Relaxed structures: Ga4P2AsSb

Shear strain was applied to Ga4P2AsSb between [100] and [010]. The strain is the decrease of the right angle between them, in hundredths of a radian. Indices refer to the conventional cell of the ordered crystal (Cm). On the hexagonal axes of the simpler crystal in which As and Sb aren't told apart, [010] is of the type <11-20>. Only the atoms relaxed in the strained cells.

Ga4P2AsSb (Cm), +0.75% shear strain between [100] and [010], relaxed in PBE (VASP):
8
Lattice="6.735 -2.0048 0.0013 6.7503 2.0553 0.0013 -1.2249 -0.0046 6.9307" pbc="T T T"
As 2.454 0.011 0.439
Ga 9.9 0.037 1.655
P 12.238 0.045 2.127
Ga 5.956 0.02 3.435
Sb 8.57 0.035 3.899
Ga 2.565 0.009 5.327
P 4.923 0.018 5.663
Ga 12.243 0.044 6.922

Ga4P2AsSb (Cm), +1.5% shear strain between [100] and [010], relaxed in PBE (VASP):
8
Lattice="6.7274 -1.9795 0.0013 6.7579 2.0806 0.0013 -1.2249 -0.0092 6.9307" pbc="T T T"
As 2.454 0.024 0.439
Ga 9.901 0.075 1.655
P 12.238 0.089 2.127
Ga 5.956 0.039 3.435
Sb 8.57 0.072 3.899
Ga 2.565 0.02 5.327
P 4.923 0.036 5.663
Ga 12.243 0.087 6.923

Ga4P2AsSb (Cm), +2.25% shear strain between [100] and [010], relaxed in PBE (VASP):
8
Lattice="6.7198 -1.9542 0.0013 6.7655 2.1059 0.0013 -1.2249 -0.0138 6.9307" pbc="T T T"
As 2.454 0.036 0.439
Ga 9.901 0.112 1.655
P 12.238 0.134 2.127
Ga 5.956 0.058 3.435
Sb 8.57 0.107 3.899
Ga 2.565 0.029 5.327
P 4.923 0.054 5.663
Ga 5.523 2.086 6.921
